Relaxed structures: TaZrS4

One point defect at a time was put into TaZrS4: S vacancy (next to 1 Ta and 2 Zr); Zr vacancy; Ta interstitial. The perfect cell has 24 atoms. Its lattice was held, and the atoms relaxed.

A neutral S vacancy (next to 1 Ta and 2 Zr) in TaZrS4 (P2/m), 24-atom cell, relaxed in rVV10:
23
Lattice="-5.8785 0 -6.1423 5.9058 0 -6.1695 -5.8921 -7.0677 0.0136" pbc="T T T"
S -1.505 -1.68 -11.15
S -4.434 -7.022 -10.143
S -4.434 -3.58 -10.143
Ta -6.032 -5.301 -9.638
Ta 0.044 -1.925 -9.085
S -7.228 -6.996 -8.239
S -1.546 -3.574 -8.248
S -4.311 -1.862 -7.191
S 1.581 -1.672 -7.204
Zr 0.104 -3.588 -6.28
Zr -6.031 -3.343 -5.983
Zr -0.139 -0.191 -5.997
S -1.637 -5.301 -5.291
S -7.353 -5.301 -5.081
S -1.518 -1.853 -4.994
S -4.365 -3.533 -4.076
S 1.527 -0.001 -4.09
Ta -5.847 -5.301 -3.006
Ta 0.03 -1.609 -2.929
S -7.452 -7.027 -2.079
S -1.349 -3.606 -2.097
S -4.236 -5.301 -1.114
Zr -5.802 -7.013 -0.111

A neutral Zr vacancy in TaZrS4 (P2/m), 24-atom cell, relaxed in r2SCAN+D3(BJ):
{"group": "C2/m", "cell": {"a": 11.748, "b": 13.959, "c": 8.435, "beta": 133.73}, "sites": [["S", "4i", 0.0489, 0.5, 0.345], ["S", "4i", 0.0521, 0, 0.354], ["S", "8j", 0.0486, 0.2476, 0.3455], ["S", "8j", 0.2094, 0.3734, 0.1699], ["S", "8j", 0.2155, 0.1228, 0.1858], ["Ta", "8j", 0.2375, 0.1213, 0.478], ["Zr", "2b", 0, 0.5, 0], ["Zr", "4g", 0, 0.2457, 0]]}

A neutral Zr vacancy in TaZrS4 (P2/m), 24-atom cell, relaxed in rVV10:
{"group": "C2/m", "cell": {"a": 11.784, "b": 14.135, "c": 8.502, "beta": 133.61}, "sites": [["S", "4i", 0.0477, 0.5, 0.3445], ["S", "4i", 0.0494, 0, 0.3521], ["S", "8j", 0.0467, 0.2474, 0.3447], ["S", "8j", 0.2105, 0.3736, 0.1693], ["S", "8j", 0.2162, 0.1229, 0.1849], ["Ta", "8j", 0.2363, 0.1212, 0.4761], ["Zr", "2b", 0, 0.5, 0], ["Zr", "4g", 0, 0.2466, 0]]}

A neutral Ta interstitial in TaZrS4 (P2/m), 24-atom cell, relaxed in r2SCAN+D3(BJ):
25
Lattice="-5.8523 0 -6.0741 5.8955 0 -6.1165 -5.8739 -6.9793 0.0212" pbc="T T T"
Zr -0.014 -0.023 -12.112
S -1.521 -1.757 -11.026
S 1.529 -0.063 -10.058
S -4.345 -3.426 -10.037
Ta -2.961 -5.234 -9.053
Ta -0.024 -1.745 -9.064
Ta -5.877 -5.234 -9.039
S -7.362 -6.964 -8.102
S -1.578 -3.426 -8.071
S -4.402 -1.757 -7.081
S 1.472 -1.733 -7.102
S -4.304 -5.234 -6.996
Zr -5.909 -3.476 -5.995
Zr -0.035 -3.467 -6.017
Zr -0.036 -0.014 -6.016
S -7.515 -5.234 -4.994
S -1.511 -5.234 -4.92
S -1.543 -1.733 -4.931
S -4.457 -6.964 -3.888
S -4.457 -3.505 -3.888
Ta -5.942 -5.234 -2.952
Ta -0.046 -1.745 -2.969
S -1.509 -3.505 -2.028
S -1.6 -0.064 -1.975
S -4.456 -5.234 -0.996

A neutral Ta interstitial in TaZrS4 (P2/m), 24-atom cell, relaxed in rVV10:
25
Lattice="-5.8785 0 -6.1423 5.9058 0 -6.1695 -5.8921 -7.0677 0.0136" pbc="T T T"
Zr -0.03 -0.017 -12.232
S -1.558 -1.772 -11.137
S -4.362 -3.467 -10.151
S 1.53 -0.067 -10.164
Ta -0.037 -1.768 -9.155
Ta -5.935 -5.301 -9.137
Ta -2.984 -5.301 -9.148
S -7.421 -7.056 -8.185
S -1.603 -3.468 -8.144
S -4.407 -1.771 -7.158
S 1.485 -1.763 -7.172
S -4.33 -5.301 -7.061
Zr -5.935 -3.503 -6.063
Zr -0.043 -3.517 -6.076
Zr -0.043 -0.031 -6.077
S -7.541 -5.301 -5.064
S -1.55 -5.301 -4.977
S -1.572 -1.762 -4.981
S -4.45 -7.055 -3.941
S -4.45 -3.546 -3.941
Ta -5.936 -5.301 -2.988
Ta -0.05 -1.766 -2.999
S -1.542 -3.546 -2.042
S -1.617 -0.066 -1.988
S -4.442 -5.301 -1.006
